Ag2HgV2O7 (P-421m)

The starting structure is that of Na2ZnV2O7 (P-421m), with Na replaced by Ag, and Zn replaced by Hg.

VASP relaxed the atoms and the lattice in PBE+U, with PBE PAW potentials (O, V_pv, Ag, Hg), a 520 eV cutoff, Gaussian smearing of 0.05 eV, U = 3.25 eV on V d and 3×3×4 k-points along the computed cell's own vectors. r2SCAN was run once at that geometry, with no U, from the same starting spins. The spins are collinear and spin–orbit coupling is left out, so no moment has an orbital part. An atom's moment is the part within a sphere round it, so the atoms' moments needn't add up to the cell's.

Computing times, on virtual CPUs of a shared Intel Xeon server
Method | k-points | Work | Runs | Total CPU time
PBE+U (VASP) | 3×3×4 | 1 cell of 24 atoms, relaxed | 5 | 2.2 h
r2SCAN (VASP) | 3×3×4 | 1 cell of 24 atoms, fixed geometry | 1 | 67 min
A total includes any relaxation, mostly from another method's geometry, and further runs for band edges, spin states, other properties or references, whose cells and meshes can differ.

A machine-learned potential finds that the relaxed structure, once disturbed, distorts and gains about 59 meV per atom or more. The PBE+U formation energy is against the pure elements, each relaxed by the same method but with no U on V. It includes the fitted corrections of Wang et al. (2021) that the Materials Project uses: −0.687 eV for each O and −1.700 eV for each V. In a test on known compounds, such values lay typically 0.05 eV per atom from measured enthalpies, and over 0.18 in one case of ten. It doesn't show whether the crystal is stable against other compounds.

The crystal is tetragonal, P-421m (No. 113), with a = 8.874 Å, c = 5.314 Å. These and the sites are of the conventional cell, and the computed one has 24 atoms.

Element | Site | Position | Spin moment in PBE+U (μB) | Spin moment in r2SCAN (μB)
O | 4e | 0.1546, 0.6546, 0.1915 | 0.00 | 0.00
O | 2c | 1/2, 0, 0.2174 | 0.00 | 0.00
O | 8f | 0.1849, 0.0885, 0.2513 | 0.00 | 0.00
V | 4e | 0.3586, 0.1414, 0.1223 | 0.00 | 0.00
Ag | 4e | 0.1933, 0.3067, 0.5662 | 0.00 | 0.00
Hg | 2a | 0, 0, 0 | 0.00 | 0.00

Property | Method and value
Net spin moment of the 24-atom cell | PBE+U gives 0.00 μB, r2SCAN gives 0.02 μB
Formation energy | PBE+U gives −1.479 eV/atom
Volume | PBE+U gives 17.44 Å³ per atom

In PBE+U the state given has no atom with a moment of 0.1 μB or more, and a gap at the computed k-points. Its spins started with sizes of 3 μB on V. The crystal was first relaxed from a start with parallel spins, and two other patterns of signs were then tried at that geometry. Both ended with much the same moments as the first. An order that wasn't tried may lie lower. The relaxation kept the symmetry of the atoms and their starting spins. Any distortions of under 0.02 Å were then averaged out.